Relaxed structures: SnZnTe2

Biaxial strain was applied to a sheet of SnZnTe2 in its plane. Positive strain is tensile. Only the atoms relaxed in the strained cells.

A sheet of SnZnTe2, relaxed in PBEsol (GPAW):
4
Lattice="4.2434 0 0 -2.1217 3.6749 0 0 0 18.0998" pbc="T T F"
Te 0 0 6.506
Sn 2.122 1.225 8.099
Zn 2.122 1.225 10.822
Te 0 0 11.538

A sheet of SnZnTe2, relaxed in PBE (VASP):
4
Lattice="4.3392 0 0 -2.1696 3.7578 0 0 0 18.0998" pbc="T T F"
Te 0 0 6.459
Sn 2.17 1.253 8.053
Zn 2.17 1.253 10.877
Te 0 0 11.575

A sheet of SnZnTe2, relaxed in LAK (VASP):
4
Lattice="4.3763 0 0 -2.1881 3.79 0 0 0 18.0998" pbc="T T F"
Te 0 0 6.402
Sn 2.188 1.263 7.997
Zn 2.188 1.263 10.953
Te 0 0 11.612

A sheet of SnZnTe2, -1.5% biaxial strain in its plane, relaxed in PBEsol (GPAW):
4
Lattice="4.18 0 0 -2.09 3.62 0 0 0 18.0998" pbc="T T F"
Te 0 0 6.471
Sn 2.09 1.207 8.098
Zn 2.09 1.207 10.811
Te 0 0 11.584

A sheet of SnZnTe2, -1.5% biaxial strain in its plane, relaxed in PBE (VASP):
4
Lattice="4.274 0 0 -2.137 3.7014 0 0 0 18.0998" pbc="T T F"
Te 0 0 6.424
Sn 2.137 1.234 8.051
Zn 2.137 1.234 10.868
Te 0 0 11.621

A sheet of SnZnTe2, -1.5% biaxial strain in its plane, relaxed in LAK (VASP):
4
Lattice="4.3112 0 0 -2.1556 3.7336 0 0 0 18.0998" pbc="T T F"
Te 0 0 6.372
Sn 2.156 1.245 7.998
Zn 2.156 1.245 10.939
Te 0 0 11.654

A sheet of SnZnTe2, +1.5% biaxial strain in its plane, relaxed in PBEsol (GPAW):
4
Lattice="4.3074 0 0 -2.1537 3.7303 0 0 0 18.0998" pbc="T T F"
Te 0 0 6.542
Sn 2.154 1.243 8.1
Zn 2.154 1.243 10.831
Te 0 0 11.49

A sheet of SnZnTe2, +1.5% biaxial strain in its plane, relaxed in PBE (VASP):
4
Lattice="4.4042 0 0 -2.2021 3.8141 0 0 0 18.0998" pbc="T T F"
Te 0 0 6.495
Sn 2.202 1.271 8.054
Zn 2.202 1.271 10.884
Te 0 0 11.531

A sheet of SnZnTe2, +1.5% biaxial strain in its plane, relaxed in LAK (VASP):
4
Lattice="4.4425 0 0 -2.2213 3.8473 0 0 0 18.0998" pbc="T T F"
Te 0 0 6.451
Sn 2.221 1.282 8.01
Zn 2.221 1.282 10.938
Te 0 0 11.564

A sheet of SnZnTe2, +3% biaxial strain in its plane, relaxed in PBEsol (GPAW):
4
Lattice="4.371 0 0 -2.1855 3.7854 0 0 0 18.0998" pbc="T T F"
Te 0 0 6.579
Sn 2.186 1.262 8.101
Zn 2.186 1.262 10.839
Te 0 0 11.445

A sheet of SnZnTe2, +3% biaxial strain in its plane, relaxed in PBE (VASP):
4
Lattice="4.4692 0 0 -2.2346 3.8705 0 0 0 18.0998" pbc="T T F"
Te 0 0 6.532
Sn 2.235 1.29 8.055
Zn 2.235 1.29 10.89
Te 0 0 11.487

A sheet of SnZnTe2, +3% biaxial strain in its plane, relaxed in LAK (VASP):
4
Lattice="4.5082 0 0 -2.2541 3.9042 0 0 0 18.0998" pbc="T T F"
Te 0 0 6.477
Sn 2.254 1.301 8.005
Zn 2.254 1.301 10.956
Te 0 0 11.525
